Relaxed structures: Ag2HfWS6

One point defect at a time was put into Ag2HfWS6: Hf-on-Ag antisite (6-fold site); Li interstitial. The perfect cell has 30 atoms. Its lattice was held, and the atoms relaxed.

A neutral Hf-on-Ag antisite (6-fold site) in Ag2HfWS6 (R3), 30-atom cell, relaxed in PBE (GPAW):
30
Lattice="3.2265 5.5885 0 6.4531 0 0 0 0 -17.1293" pbc="T T T"
Ag 3.227 1.863 -16.668
S 5.633 1.912 -15.689
S 8.434 3.922 -15.689
S 5.293 5.343 -15.689
W 6.453 3.726 -14.582
S 7.541 1.946 -12.991
S 4.368 3.673 -12.991
S 7.45 5.558 -12.991
Hf 0 0 -11.782
Hf 3.227 1.863 -11.605
Ag 6.453 3.726 -10.186
S 1.929 0.252 -10.069
S 5.271 1.544 -10.069
S 2.48 3.792 -10.069
W 0 0 -8.383
S 7.247 1.83 -7.266
S 4.415 3.986 -7.266
S 7.697 5.361 -7.266
Ag 3.227 1.863 -6.329
Hf 6.453 3.726 -5.664
Ag 0 0 -4.937
S 2.428 0.037 -4.257
S 5.207 2.084 -4.257
S 2.045 3.468 -4.257
W 3.227 1.863 -2.931
S 4.405 0.252 -1.563
S 1.242 1.647 -1.563
S 4.032 3.689 -1.563
Ag 6.453 3.726 -0.841
Hf 0 0 -0.177

A neutral Li interstitial in Ag2HfWS6 (R3), 30-atom cell, spin-polarized, relaxed in PBE (GPAW):
31
Lattice="3.2265 5.5885 0 6.4531 0 0 0 0 -17.1293" pbc="T T T"
Hf 0 0 -17.082
Ag 3.227 1.863 -16.27
S 5.642 1.878 -15.681
S 8.458 3.947 -15.681
S 5.259 5.351 -15.681
W 6.453 3.726 -14.158
S 7.629 2.103 -13.017
S 4.46 3.519 -13.017
S 7.27 5.555 -13.017
Ag 0 0 -12.082
Hf 3.227 1.863 -11.402
Ag 6.453 3.726 -10.688
S 1.97 0.206 -10.043
S 5.29 1.604 -10.043
S 2.419 3.779 -10.043
W 0 0 -8.586
S 7.262 1.82 -7.36
S 4.398 3.978 -7.36
S 7.699 5.379 -7.36
Ag 3.227 1.863 -6.564
Hf 6.453 3.726 -5.869
Ag 0 0 -4.812
S 2.452 0.059 -4.367
S 5.176 2.094 -4.367
S 2.051 3.436 -4.367
Li 6.453 3.726 -2.904
W 3.227 1.863 -2.808
S 4.378 0.213 -1.618
S 1.222 1.691 -1.618
S 4.08 3.685 -1.618
Ag 6.453 3.726 -0.31
